Cubic Ca3RhS6 from first principles

Ca3RhS6 was derived from Ba3IrO6 (Fm-3m) by replacing Ba by Ca, then replacing Ir by Rh, then replacing O by S.

VASP relaxed the cell in r2SCAN, with PBE PAW potentials (S, Ca_sv, Rh_pv), a 520 eV cutoff, Gaussian smearing of 0.1 eV. A copy was also relaxed with PBEsol (VASP) and the machine-learned potential SevenNet-0.

Computing times, on virtual CPUs of a shared Intel Xeon server
Method | k-points | One run
r2SCAN (VASP) | 6×6×6 | not given
r2SCAN (GPAW) | 6×6×6 | 5 min on 8 CPUs
PBEsol (VASP) | 6×6×6 | not given
SCAN+rVV10 (VASP) | 6×6×6 | not given
SevenNet-0 | n/a | under 1 s on 1 CPU
PBEsol+DMFT (w2dynamics) | 6×6×6 | not given
One run is the wall time to compute the 10-atom cell from scratch, at fixed geometry with those k-points, plus any analysis of its bands, orbitals and charges, which differs between methods. DMFT's k-points and times are for primitive cells, which can have fewer atoms, and one run covers its bands and all the iterations of its loop.

A machine-learned potential finds that this structure, once disturbed, distorts and gains at least 365 meV per atom. The formation energy's elemental references include the S8 molecule. The density of states is a broadened average over interpolated bands, and can be 20% or more from the value at the Fermi level itself.

The crystal is cubic (Fm-3m). Its primitive cell in POSCAR format:
Ca3RhS6
1.0
0 4.8817 4.8817
4.8817 0 4.8817
4.8817 4.8817 0
S Ca Rh
6 3 1
Direct
0.7351 0.2649 0.2649
0.2649 0.7351 0.7351
0.2649 0.7351 0.2649
0.7351 0.2649 0.7351
0.2649 0.2649 0.7351
0.7351 0.7351 0.2649
0 0 0
0.25 0.25 0.25
0.75 0.75 0.75
0.5 0.5 0.5

Method | Formation energy (eV/atom) | Volume per atom (Å³) | Density of states at E_F (states/eV per atom)
r2SCAN | −0.992 | 23.27 | 1.26
PBEsol | −0.877 | 22.46 | 1.23
SevenNet-0 | −0.808 | 24.13 | n/a

It has no band gap in r2SCAN, and the states at the Fermi level are mainly S p and Rh d. The hybrid HSE06 in the program VASP has no result, as it failed a test of convergence. Dynamical mean-field theory (PBEsol+DMFT in w2dynamics; U = 4.5 eV and J = 0.67 eV on Rh d; a static U of 3 eV on S p) describes the paramagnet at 600 K. Such results depend on U and J, and some true Mott insulators stay metals. The paramagnet is a Fermi liquid. It has a mass enhancement of 1.0 and no large unscreened d moment.

At 0 K, SevenNet-0 finds it unstable, with imaginary vibration at the zone centre (down to 126i cm⁻¹).